Relaxed structures: CuInSe2

Films of CuInSe2 with (110) faces were cut to different thicknesses. Each has the bulk's composition, and bare surfaces. The in-plane lattice was held at the bulk's, and all atoms relaxed.

The (110) surface of CuInSe2 (I-42d), 4.1 Å film, relaxed in PBEsol (GPAW):
8
Lattice="7.0917 0 0 -2.4042 6.6717 0 0 0 15.3036" pbc="T T F"
Se 3.966 2.563 6.296
Se -1.226 5.551 6.64
In 3.144 0.383 7.299
Cu 5.865 3.179 7.483
Cu 2.32 3.179 7.821
In 6.689 0.383 8.005
Se 2.319 5.551 8.664
Se 0.42 2.563 9.008

The (110) surface of CuInSe2 (I-42d), 8.2 Å film, relaxed in PBEsol (GPAW):
16
Lattice="7.0917 0 0 -2.4042 6.6717 0 0 0 19.3805" pbc="T T F"
Se 3.631 2.669 6.356
Se -1.228 5.748 6.524
Cu 5.603 3.511 7.219
In 3.306 0.352 7.253
Cu 2.579 3.071 8.453
Se 0.171 2.534 8.555
In 4.708 6.593 8.687
Se 2.323 5.545 8.849
Se 3.526 2.209 10.531
In 5.91 3.257 10.693
Se -1.031 5.87 10.826
Cu 1.377 6.407 10.927
In 2.104 3.687 12.127
Cu 6.805 0.175 12.162
Se -0.026 2.412 12.857
Se 2.429 6.004 13.024
